Relaxed structures: Pb2SSe

Films of Pb2SSe with (100) faces were cut to different thicknesses. Each has the bulk's composition, and bare surfaces. Indices refer to the conventional cell of the ordered crystal (Pmmn). On the cubic axes of the simpler crystal in which S and Se aren't told apart, (100) is of the type {110}. The in-plane lattice was held at the bulk's, and all atoms relaxed.

The (100) surface of Pb2SSe (Pmmn), 4.3 Å film, relaxed in PBE (GPAW):
8
Lattice="6.1298 0 0 0 8.6253 0 0 0 15.1563" pbc="T T F"
Pb 3.065 1.038 6.592
Pb 3.065 5.438 6.588
Se 0 5.396 6.746
S 0 1.065 6.853
S 3.065 7.56 8.304
Se 3.065 3.229 8.41
Pb 0 3.188 8.568
Pb 0 7.587 8.564

The (100) surface of Pb2SSe (Pmmn), 6.5 Å film, relaxed in PBE (GPAW):
12
Lattice="6.1298 0 0 0 8.6253 0 0 0 17.3126" pbc="T T F"
Se 0 5.339 6.517
Pb 3.065 1.011 6.64
Pb 3.065 5.493 6.641
S 0 1.079 6.688
Pb 0 3.168 8.656
Se 3.065 3.215 8.656
Pb 0 7.608 8.656
S 3.065 7.6 8.656
S 0 1.079 10.624
Pb 3.065 1.011 10.673
Pb 3.065 5.493 10.671
Se 0 5.339 10.795

The (100) surface of Pb2SSe (Pmmn), 8.6 Å film, relaxed in PBE (GPAW):
16
Lattice="6.1298 0 0 0 8.6253 0 0 0 19.4688" pbc="T T F"
Pb 3.065 1.023 6.494
Se 0 5.401 6.549
Pb 3.065 5.467 6.486
S 0 1.065 6.668
Se 3.065 3.239 8.303
S 3.065 7.565 8.268
Pb 0 3.195 8.416
Pb 0 7.588 8.425
Pb 3.065 1.038 11.043
Pb 3.065 5.43 11.053
S 0 1.06 11.201
Se 0 5.386 11.166
S 3.065 7.561 12.801
Se 3.065 3.225 12.92
Pb 0 3.158 12.983
Pb 0 7.602 12.975
